Crystal record: TlHfS2F (P21/m)

The starting structure is a calculated one from the Alexandria database (agm005001346).

Method
HSE06: hybrid DFT (our DFT code), gave the structure
r2SCAN: meta-GGA DFT (our DFT code), relaxed for itself
r2SCAN+SOC: meta-GGA DFT (our DFT code), at the HSE06 geometry
SevenNet-l3i5: machine-learned potential, relaxed for itself

Computing times, on virtual CPUs of a shared AMD EPYC server
Method | k-points | One run
HSE06 (our DFT code) | 4×8×4 | 82 s on 6 CPUs
HSE06 (VASP) | 2×4×2 | not given
r2SCAN (our DFT code) | 4×8×4 | 84 s on 1 CPU
r2SCAN+SOC (our DFT code) | 4×8×4 | 1.7 min on 2 CPUs
HSE12 (our DFT code) | 2×4×2 | 78 s on 1 CPU
SevenNet-l3i5 | n/a | under 1 s on 1 CPU
One run is the wall time to compute the 10-atom cell from scratch, at fixed geometry with those k-points, plus any analysis of its bands, orbitals and charges, which differs between methods. Semilocal runs correct the energies, forces and stresses of HSE06 (VASP) and HSE12 (our DFT code) for a coarse k-mesh, and a single run's time leaves them out.

The formation energy's elemental references include the S8 molecule.

Structure
Monoclinic, P21/m (No. 11), with a = 7.997 Å, b = 3.694 Å, c = 8.630 Å, β = 106.9°
F 2e (0.924, 1/4, 0.239)
S 2e (0.361, 1/4, 0.638), 2e (0.329, 1/4, 0.037)
Hf 2e (0.668, 1/4, 0.174)
Tl 2e (0.226, 3/4, 0.311)

Hf has 1 F at 1.96 and 5 S at 2.51 to 2.62 Å.

Stability
At 0 K, PBEsol in our DFT code finds no imaginary vibration at the zone centre.

Properties
Property | Method and value
Band gap (eV) | HSE06 gives 2.22, r2SCAN gives 1.71, r2SCAN+SOC gives 1.74
Formation energy (eV/atom) | HSE06 gives −1.914, r2SCAN gives −1.997, SevenNet-l3i5 gives −1.788
Volume per atom (Å³) | HSE06 gives 24.39, r2SCAN gives 23.73, SevenNet-l3i5 gives 24.45
Bulk modulus (GPa) | SevenNet-l3i5 gives 28
Shear modulus (GPa) | SevenNet-l3i5 gives 12
Debye temperature from elasticity (K) | SevenNet-l3i5 gives 157
Highest TO phonon at Γ (cm⁻¹) | SevenNet-l3i5 gives 515

In HSE06 the gap is direct; the valence edge is mainly S p and Tl s; the conduction edge is mainly Hf d. PBEsol in our DFT code disagrees on the band gap, giving 1.14 eV.